Relaxed structures: In3Ga4PAs6

One point defect at a time was put into In3Ga4PAs6: As vacancy (site 6 of 6); Ga-on-In antisite (site 1 of 3). The perfect cell has 42 atoms. Its lattice was held, and the atoms relaxed.

In3Ga4PAs6 (R3m), relaxed in r2SCAN+D4:
{"group": "R3m", "cell": {"a": 4.102, "c": 70.676}, "sites": [["As", "3a", 0, 0, 0.1774], ["As", "3a", 0, 0, 0.3196], ["As", "3a", 0, 0, 0.4653], ["As", "3a", 0, 0, 0.6076], ["As", "3a", 0, 0, 0.7473], ["As", "3a", 0, 0, 0.8953], ["Ga", "3a", 0, 0, 0.1429], ["Ga", "3a", 0, 0, 0.2852], ["Ga", "3a", 0, 0, 0.573], ["Ga", "3a", 0, 0, 0.7129], ["In", "3a", 0, 0, 0.0004], ["In", "3a", 0, 0, 0.4281], ["In", "3a", 0, 0, 0.8582], ["P", "3a", 0, 0, 0.0365]]}

A neutral As vacancy (site 6 of 6) in In3Ga4PAs6 (R3m), 42-atom cell, spin-polarized, relaxed in r2SCAN:
41
Lattice="-6.1767 -3.5661 0.0002 0 -7.1323 0.0001 -0.0007 -2.3778 23.6545" pbc="T T T"
In -3.758 -6.909 0.064
In -0.359 -6.912 0.064
In -2.061 -4.004 0.061
As -4.108 -9.505 0.828
As -0.011 -2.376 0.828
Ga -4.116 -9.512 3.249
Ga -0.002 -2.38 3.249
Ga -2.059 -5.947 3.672
As -2.059 -8.355 4.118
As -6.15 -8.308 4.114
As -4.145 -4.742 4.114
Ga -2.059 -8.321 6.613
Ga -4.117 -4.757 6.609
Ga -0.001 -4.757 6.609
As -4.119 -7.133 7.387
As 0 -7.133 7.387
As -2.059 -3.569 7.386
In -6.175 -10.699 10.05
In -4.121 -7.133 10.05
In -2.059 -3.566 10.049
As -4.117 -9.509 11.055
As -2.059 -5.945 11.05
As -0.002 -2.377 11.055
Ga -4.115 -9.508 13.52
Ga -2.059 -5.947 13.517
Ga -0.004 -2.376 13.52
As -2.059 -8.321 14.313
As -4.118 -4.755 14.292
As -0.001 -4.755 14.292
In -4.117 -4.754 16.948
In -0.001 -4.754 16.948
In -2.059 -8.32 16.982
As -6.166 -10.691 17.963
As -4.13 -7.125 17.962
As -2.059 -3.578 17.965
Ga -4.112 -7.136 20.427
Ga -0.007 -7.136 20.427
Ga -2.059 -3.558 20.431
P -4.098 -9.496 21.131
P -2.059 -5.969 21.13
P -0.021 -2.364 21.131

A neutral As vacancy (site 6 of 6) in In3Ga4PAs6 (R3m), 42-atom cell, spin-polarized, relaxed in PBEsol (doubtful: it relaxed to a cell whose proportions differ from the given one's by over 8%):
41
Lattice="-6.1614 -3.5573 -0.0005 0 -7.1145 -0.0003 0.0015 -2.3706 23.5869" pbc="T T T"
In -3.728 -6.893 0.076
In -0.38 -6.893 0.076
In -2.054 -3.991 0.071
As -4.108 -9.484 0.817
As 0 -2.37 0.818
Ga -4.107 -9.49 3.241
Ga 0 -2.376 3.242
Ga -2.053 -5.935 3.596
As -6.134 -8.289 4.09
As -2.053 -8.336 4.093
As -4.133 -4.732 4.09
Ga -2.053 -8.295 6.586
Ga -4.1 -4.75 6.584
Ga -0.006 -4.75 6.584
As -6.158 -10.676 7.355
As -4.11 -7.118 7.355
As -2.053 -3.558 7.355
In -6.157 -10.673 10.009
In -4.11 -7.116 10.009
In -2.053 -3.556 10.009
As -4.105 -9.486 11.02
As -2.053 -5.93 11.014
As -0.001 -2.371 11.021
Ga -4.103 -9.483 13.483
Ga -2.053 -5.933 13.479
Ga -0.003 -2.369 13.484
As -2.053 -8.299 14.28
As -4.106 -4.742 14.254
As 0 -4.742 14.254
In -2.053 -8.297 16.942
In -4.106 -4.74 16.901
In 0.001 -4.74 16.901
As -6.147 -10.661 17.923
As -4.121 -7.104 17.924
As -2.053 -3.569 17.924
Ga -4.101 -7.113 20.388
Ga -0.004 -7.113 20.388
Ga -2.053 -3.545 20.388
P -4.083 -9.468 21.085
P -2.053 -5.95 21.081
P -0.022 -2.354 21.085

A neutral Ga-on-In antisite (site 1 of 3) in In3Ga4PAs6 (R3m), 42-atom cell, relaxed in r2SCAN:
42
Lattice="-6.1767 -3.5661 0.0002 0 -7.1323 0.0001 -0.0007 -2.3778 23.6545" pbc="T T T"
As -2.059 -5.826 0.902
As -4.016 -2.437 0.902
As -0.102 -2.437 0.902
Ga -4.096 -9.522 3.358
Ga -2.059 -5.919 3.358
Ga -0.022 -2.39 3.358
As -6.163 -8.329 4.147
As -2.059 -8.306 4.147
As -4.131 -4.763 4.147
Ga -6.171 -8.325 6.614
Ga -2.059 -8.314 6.613
Ga -4.124 -4.759 6.613
As -4.118 -7.132 7.411
As 0 -7.132 7.411
As -2.059 -3.567 7.393
In -2.059 -3.568 10.046
In -4.117 -7.132 10.06
In -0.002 -7.132 10.059
As -4.116 -9.511 11.065
As -2.059 -5.941 11.071
As -0.003 -2.379 11.065
Ga -4.117 -9.511 13.518
Ga -2.059 -5.942 13.526
Ga -0.001 -2.378 13.518
As -6.174 -8.32 14.309
As -2.059 -8.323 14.309
As -4.121 -4.754 14.309
In -6.17 -8.317 16.96
In -2.06 -8.329 16.959
In -4.126 -4.751 16.96
As -4.108 -7.126 17.971
As -0.012 -7.126 17.97
As -2.06 -3.579 17.97
Ga -4.108 -7.127 20.425
Ga -0.011 -7.127 20.425
Ga -2.06 -3.578 20.424
P -4.118 -9.51 21.085
P -0.001 -2.378 21.085
P -2.06 -5.944 21.223
In -4.119 -9.51 23.637
Ga -2.06 -5.944 23.634
In -0.001 -2.378 23.637

A neutral Ga-on-In antisite (site 1 of 3) in In3Ga4PAs6 (R3m), 42-atom cell, relaxed in PBEsol (doubtful: it relaxed to a cell whose proportions differ from the given one's by over 8%):
42
Lattice="-6.1614 -3.5573 -0.0005 0 -7.1145 -0.0003 0.0015 -2.3706 23.5869" pbc="T T T"
As -2.054 -5.812 0.895
As -4.006 -2.43 0.895
As -0.101 -2.43 0.895
Ga -4.087 -9.498 3.347
Ga -2.054 -5.905 3.348
Ga -0.021 -2.384 3.347
As -6.148 -8.308 4.132
As -2.054 -8.285 4.132
As -4.121 -4.751 4.133
Ga -6.154 -8.304 6.594
Ga -2.054 -8.293 6.594
Ga -4.114 -4.747 6.595
As -4.107 -7.114 7.389
As 0 -7.114 7.389
As -2.054 -3.558 7.368
In -4.105 -7.114 10.024
In 0 -7.114 10.024
In -2.052 -3.559 10.007
As -4.103 -9.488 11.034
As -2.053 -5.925 11.041
As -0.002 -2.374 11.034
Ga -4.106 -9.486 13.484
Ga -2.053 -5.926 13.494
Ga -0.001 -2.371 13.485
As -6.157 -8.298 14.27
As -2.053 -8.301 14.27
As -4.111 -4.741 14.27
In -6.152 -8.295 16.909
In -2.052 -8.308 16.909
In -4.114 -4.738 16.909
As -4.095 -7.107 17.922
As -0.01 -7.107 17.922
As -2.052 -3.569 17.921
Ga -4.095 -7.107 20.377
Ga -0.009 -7.107 20.377
Ga -2.052 -3.569 20.376
P -4.106 -9.485 21.022
P 0.001 -2.37 21.023
P -2.052 -5.927 21.157
In -4.106 -9.485 23.564
Ga -2.052 -5.928 23.556
In 0.001 -2.371 23.564

A neutral Ga-on-In antisite (site 1 of 3) in In3Ga4PAs6 (R3m), 42-atom cell, relaxed in r2SCAN+D4:
42
Lattice="-6.1531 -3.5525 0.0003 0 -7.1051 0.0001 -0.0008 -2.3688 23.5587" pbc="T T T"
As -2.051 -5.803 0.9
As -4 -2.428 0.899
As -0.102 -2.428 0.899
Ga -4.081 -9.486 3.346
Ga -2.051 -5.897 3.346
Ga -0.021 -2.381 3.345
As -6.14 -8.297 4.129
As -2.051 -8.274 4.129
As -4.116 -4.744 4.129
Ga -6.147 -8.293 6.586
Ga -2.051 -8.282 6.586
Ga -4.109 -4.741 6.586
As -4.102 -7.105 7.379
As 0 -7.105 7.379
As -2.051 -3.553 7.359
In -4.101 -7.105 10.016
In -0.002 -7.105 10.016
In -2.051 -3.554 10.001
As -4.1 -9.475 11.021
As -2.051 -5.918 11.027
As -0.003 -2.37 11.02
Ga -4.101 -9.474 13.464
Ga -2.051 -5.919 13.473
Ga -0.002 -2.369 13.464
As -6.15 -8.288 14.25
As -2.051 -8.292 14.25
As -4.106 -4.736 14.25
In -6.145 -8.285 16.89
In -2.052 -8.299 16.89
In -4.111 -4.732 16.89
As -4.091 -7.099 17.9
As -0.012 -7.099 17.9
As -2.052 -3.566 17.899
Ga -4.092 -7.099 20.345
Ga -0.012 -7.099 20.345
Ga -2.052 -3.565 20.345
P -4.103 -9.474 20.999
P -0.001 -2.369 20.999
P -2.052 -5.921 21.138
In -4.103 -9.474 23.541
Ga -2.052 -5.921 23.538
In -0.001 -2.369 23.541
